Relaxed structures: C

In pure C, one C atom in 50 was replaced by P, Cl or Se. All runs used one cell of 50 atoms, in which the atoms and the lattice relaxed.

P substituting for C in C (R-3m), 1 in 50, spin-polarized, relaxed in r2SCAN+rVV10 (doubtful: a reported test of magnetic order or of stability may not show what is said of it):
{"group": "R3m", "cell": {"a": 12.356, "c": 10.302}, "sites": [["C", "3a", 0, 0, 0.3677], ["C", "9b", 0.0653, 0.5326, 0.7004], ["C", "9b", 0.0663, 0.1326, 0.6968], ["C", "9b", 0.0666, 0.1332, 0.3688], ["C", "9b", 0.0684, 0.5342, 0.3691], ["C", "9b", 0.1333, 0.0666, 0.6964], ["C", "9b", 0.1472, 0.0736, 0.0266], ["C", "9b", 0.2001, 0.4002, 0.036], ["C", "9b", 0.2001, 0.4003, 0.368], ["C", "18c", 0.0001, 0.4014, 0.0371], ["C", "18c", 0.0005, 0.2001, 0.3699], ["C", "18c", 0.0034, 0.4008, 0.3716], ["C", "18c", 0.1294, 0.4617, 0.7014], ["P", "3a", 0, 0, 0.965]]}

P substituting for C in C (R-3m), 1 in 50, spin-polarized, relaxed in rVV10 (doubtful: a reported test of magnetic order or of stability may not show what is said of it):
{"group": "R3m", "cell": {"a": 12.431, "c": 10.384}, "sites": [["C", "3a", 0, 0, 0.3676], ["C", "9b", 0.0652, 0.5326, 0.7012], ["C", "9b", 0.0663, 0.1326, 0.6961], ["C", "9b", 0.0666, 0.1332, 0.3687], ["C", "9b", 0.0684, 0.5342, 0.3687], ["C", "9b", 0.1333, 0.0666, 0.6957], ["C", "9b", 0.1472, 0.0736, 0.0278], ["C", "9b", 0.2001, 0.4002, 0.0362], ["C", "9b", 0.2001, 0.4003, 0.3673], ["C", "18c", 0.0001, 0.4014, 0.0368], ["C", "18c", 0.0005, 0.2001, 0.3698], ["C", "18c", 0.0034, 0.4008, 0.3716], ["C", "18c", 0.1295, 0.4618, 0.7022], ["P", "3a", 0, 0, 0.965]]}

Cl substituting for C in C (R-3m), 1 in 50, spin-polarized, relaxed in r2SCAN+rVV10 (doubtful: a reported test of magnetic order or of stability may not show what is said of it):
{"group": "R3m", "cell": {"a": 12.335, "c": 10.175}, "sites": [["C", "3a", 0, 0, 0.166], ["C", "9b", 0.0648, 0.5324, 0.5], ["C", "9b", 0.0665, 0.133, 0.167], ["C", "9b", 0.0666, 0.1332, 0.4976], ["C", "9b", 0.0675, 0.5338, 0.169], ["C", "9b", 0.1336, 0.0668, 0.4972], ["C", "9b", 0.147, 0.0735, 0.8384], ["C", "9b", 0.2, 0.4, 0.1674], ["C", "9b", 0.2005, 0.4009, 0.8337], ["C", "18c", 0.0003, 0.1997, 0.168], ["C", "18c", 0.0004, 0.401, 0.8358], ["C", "18c", 0.0008, 0.2035, 0.8361], ["C", "18c", 0.0022, 0.4002, 0.171], ["Cl", "3a", 0, 0, 0.7578]]}

Cl substituting for C in C (R-3m), 1 in 50, spin-polarized, relaxed in rVV10 (doubtful: a reported test of magnetic order or of stability may not show what is said of it):
{"group": "R3m", "cell": {"a": 12.411, "c": 10.3}, "sites": [["C", "3a", 0, 0, 0.1662], ["C", "9b", 0.0649, 0.5324, 0.5005], ["C", "9b", 0.0665, 0.133, 0.1672], ["C", "9b", 0.0666, 0.1331, 0.4965], ["C", "9b", 0.0676, 0.5338, 0.1689], ["C", "9b", 0.1336, 0.0668, 0.4961], ["C", "9b", 0.1473, 0.0736, 0.8395], ["C", "9b", 0.2, 0.4001, 0.1668], ["C", "9b", 0.2004, 0.4009, 0.834], ["C", "18c", 0.0003, 0.1997, 0.168], ["C", "18c", 0.0004, 0.4011, 0.8357], ["C", "18c", 0.0007, 0.2035, 0.8369], ["C", "18c", 0.0023, 0.4003, 0.171], ["Cl", "3a", 0, 0, 0.755]]}

Se substituting for C in C (R-3m), 1 in 50, relaxed in r2SCAN+rVV10 (doubtful: a reported test of magnetic order or of stability may not show what is said of it):
{"group": "R3m", "cell": {"a": 12.355, "c": 10.522}, "sites": [["C", "3a", 0, 0, 0.3681], ["C", "9b", 0.065, 0.5325, 0.7013], ["C", "9b", 0.0664, 0.1328, 0.6918], ["C", "9b", 0.0665, 0.133, 0.3692], ["C", "9b", 0.0683, 0.5341, 0.3691], ["C", "9b", 0.1334, 0.0667, 0.6914], ["C", "9b", 0.149, 0.0745, 0.0316], ["C", "9b", 0.2001, 0.4002, 0.3661], ["C", "9b", 0.2002, 0.4003, 0.0364], ["C", "18c", 0.0002, 0.4014, 0.0372], ["C", "18c", 0.0005, 0.1999, 0.3704], ["C", "18c", 0.0034, 0.4008, 0.3737], ["C", "18c", 0.1295, 0.4622, 0.7048], ["Se", "3a", 0, 0, 0.9447]]}

Se substituting for C in C (R-3m), 1 in 50, relaxed in rVV10 (doubtful: a reported test of magnetic order or of stability may not show what is said of it):
{"group": "R3m", "cell": {"a": 12.431, "c": 10.592}, "sites": [["C", "3a", 0, 0, 0.3674], ["C", "9b", 0.065, 0.5325, 0.7023], ["C", "9b", 0.0664, 0.1328, 0.6912], ["C", "9b", 0.0665, 0.133, 0.3687], ["C", "9b", 0.0683, 0.5342, 0.3689], ["C", "9b", 0.1335, 0.0667, 0.6907], ["C", "9b", 0.1492, 0.0746, 0.0327], ["C", "9b", 0.2001, 0.4002, 0.3655], ["C", "9b", 0.2002, 0.4003, 0.0366], ["C", "18c", 0.0002, 0.4015, 0.0369], ["C", "18c", 0.0005, 0.1999, 0.37], ["C", "18c", 0.0035, 0.4008, 0.3738], ["C", "18c", 0.1295, 0.4621, 0.7057], ["Se", "3a", 0, 0, 0.9441]]}
